Relaxed structures: Pt4Se5Te3

The amount of Bi in Pt4Se5Te3 was varied, by putting it in place of one Se atom (site 3 of 5) in cells of 36 and 12 atoms. In each cell the atoms and the lattice relaxed.

Pt4Se5Te3 (P3m1), relaxed in r2SCAN+D3(BJ) (VASP):
{"group": "P3m1", "cell": {"a": 3.858, "c": 20.658}, "sites": [["Pt", "1b", "1/3", "2/3", 0.2588], ["Pt", "1b", "1/3", "2/3", 0.5111], ["Pt", "1b", "1/3", "2/3", 0.746], ["Pt", "1b", "1/3", "2/3", 0.9821], ["Se", "1a", 0, 0, 0.4516], ["Se", "1a", 0, 0, 0.6864], ["Se", "1a", 0, 0, 0.9198], ["Se", "1c", "2/3", "1/3", 0.5711], ["Se", "1c", "2/3", "1/3", 0.8056], ["Te", "1a", 0, 0, 0.1887], ["Te", "1c", "2/3", "1/3", 0.0498], ["Te", "1c", "2/3", "1/3", 0.329]]}

Bi substituting for Se (site 3 of 5) in Pt4Se5Te3 (P3m1), 6.67% Bi, relaxed in r2SCAN+D3(BJ) (VASP):
{"group": "P31m", "cell": {"a": 6.727, "c": 20.492}, "sites": [["Bi", "1a", 0, 0, 0.578], ["Pt", "3c", 0, 0.6599, 0.5047], ["Pt", "3c", 0, 0.6658, 0.2566], ["Pt", "3c", 0, 0.6666, 0.9859], ["Pt", "3c", 0, 0.6677, 0.7493], ["Se", "1a", 0, 0, 0.8096], ["Se", "2b", "1/3", "2/3", 0.5645], ["Se", "2b", "1/3", "2/3", 0.8084], ["Se", "3c", 0, 0.3147, 0.4453], ["Se", "3c", 0, 0.3325, 0.6896], ["Se", "3c", 0, 0.3326, 0.9236], ["Te", "1a", 0, 0, 0.0535], ["Te", "1a", 0, 0, 0.3276], ["Te", "2b", "1/3", "2/3", 0.0531], ["Te", "2b", "1/3", "2/3", 0.3268], ["Te", "3c", 0, 0.3316, 0.187]]}

Bi substituting for Se (site 3 of 5) in Pt4Se5Te3 (P3m1), 6.67% Bi, relaxed in PBE+D3(BJ) (VASP):
{"group": "P31m", "cell": {"a": 6.761, "c": 19.681}, "sites": [["Bi", "1a", 0, 0, 0.5803], ["Pt", "3c", 0, 0.659, 0.5044], ["Pt", "3c", 0, 0.6656, 0.2547], ["Pt", "3c", 0, 0.6666, 0.9863], ["Pt", "3c", 0, 0.6679, 0.7505], ["Se", "1a", 0, 0, 0.813], ["Se", "2b", "1/3", "2/3", 0.567], ["Se", "2b", "1/3", "2/3", 0.8119], ["Se", "3c", 0, 0.3155, 0.4429], ["Se", "3c", 0, 0.3324, 0.9218], ["Se", "3c", 0, 0.3338, 0.6888], ["Te", "1a", 0, 0, 0.0567], ["Te", "1a", 0, 0, 0.3284], ["Te", "2b", "1/3", "2/3", 0.0561], ["Te", "2b", "1/3", "2/3", 0.3279], ["Te", "3c", 0, 0.3314, 0.1824]]}

Bi substituting for Se (site 3 of 5) in Pt4Se5Te3 (P3m1), 20% Bi, relaxed in r2SCAN+D3(BJ) (VASP):
12
Lattice="3.386 1.9549 0 -3.386 1.9549 0 0 0 20.4483" pbc="T T T"
Te 1.129 1.955 1.117
Te 0 0 3.79
Pt -1.129 1.955 5.193
Te 1.129 1.955 6.638
Se 0 0 8.962
Pt -1.129 1.955 10.183
Bi 1.129 1.955 11.712
Se 0 0 14.176
Pt -1.129 1.955 15.398
Se 1.129 1.955 16.604
Se 0 0 18.937
Pt -1.129 1.955 20.203

Bi substituting for Se (site 3 of 5) in Pt4Se5Te3 (P3m1), 20% Bi, relaxed in PBE+D3(BJ) (VASP):
12
Lattice="3.3972 1.9614 0 -3.3972 1.9614 0 0 0 19.8118" pbc="T T T"
Te 1.132 1.961 1.123
Te 0 0 3.583
Pt -1.132 1.961 4.986
Te 1.132 1.961 6.436
Se 0 0 8.633
Pt -1.132 1.961 9.853
Bi 1.132 1.961 11.401
Se 0 0 13.749
Pt -1.132 1.961 14.967
Se 1.132 1.961 16.173
Se 0 0 18.305
Pt -1.132 1.961 19.568
